Relaxed structures: Sr2HfNbO6

In Sr2HfNbO6, every O atom was replaced by S or Se. Each began in the structure of Sr2HfNbO6, and the atoms and the lattice relaxed within its symmetry.

Sr2HfNbO6 (P4/mmm), unstable to distortion according to a learned potential, relaxed in r2SCAN (VASP):
{"group": "P4/mmm", "cell": {"a": 4.068, "c": 8.166}, "sites": [["Hf", "1b", 0, 0, 0.5], ["Nb", "1a", 0, 0, 0], ["O", "2e", 0, 0.5, 0.5], ["O", "2f", 0, 0.5, 0], ["O", "2g", 0, 0, 0.2477], ["Sr", "2h", 0.5, 0.5, 0.249]]}

Sr2HfNbO6 (P4/mmm), unstable to distortion according to a learned potential, relaxed in optB88-vdW (SIESTA):
{"group": "P4/mmm", "cell": {"a": 4.094, "c": 8.211}, "sites": [["Hf", "1b", 0, 0, 0.5], ["Nb", "1a", 0, 0, 0], ["O", "2e", 0, 0.5, 0.5], ["O", "2f", 0, 0.5, 0], ["O", "2g", 0, 0, 0.2474], ["Sr", "2h", 0.5, 0.5, 0.2482]]}

Sr2HfNbS6 (P4/mmm), unstable to distortion according to a learned potential, relaxed in PBEsol (VASP):
{"group": "P4/mmm", "cell": {"a": 4.849, "c": 9.704}, "sites": [["Hf", "1b", 0, 0, 0.5], ["Nb", "1a", 0, 0, 0], ["S", "2e", 0, 0.5, 0.5], ["S", "2f", 0, 0.5, 0], ["S", "2g", 0, 0, 0.2472], ["Sr", "2h", 0.5, 0.5, 0.2507]]}

Sr2HfNbS6 (P4/mmm), unstable to distortion according to a learned potential, relaxed in optB88-vdW (SIESTA):
{"group": "P4/mmm", "cell": {"a": 4.909, "c": 9.829}, "sites": [["Hf", "1b", 0, 0, 0.5], ["Nb", "1a", 0, 0, 0], ["S", "2e", 0, 0.5, 0.5], ["S", "2f", 0, 0.5, 0], ["S", "2g", 0, 0, 0.2475], ["Sr", "2h", 0.5, 0.5, 0.2507]]}

Sr2HfNbSe6 (P4/mmm), unstable to distortion according to a learned potential, relaxed in PBEsol (VASP):
{"group": "P4/mmm", "cell": {"a": 5.085, "c": 10.185}, "sites": [["Hf", "1b", 0, 0, 0.5], ["Nb", "1a", 0, 0, 0], ["Se", "2e", 0, 0.5, 0.5], ["Se", "2f", 0, 0.5, 0], ["Se", "2g", 0, 0, 0.2477], ["Sr", "2h", 0.5, 0.5, 0.2524]]}

Sr2HfNbSe6 (P4/mmm), unstable to distortion according to a learned potential, relaxed in optB88-vdW (SIESTA):
{"group": "P4/mmm", "cell": {"a": 5.159, "c": 10.34}, "sites": [["Hf", "1b", 0, 0, 0.5], ["Nb", "1a", 0, 0, 0], ["Se", "2e", 0, 0.5, 0.5], ["Se", "2f", 0, 0.5, 0], ["Se", "2g", 0, 0, 0.2483], ["Sr", "2h", 0.5, 0.5, 0.2522]]}
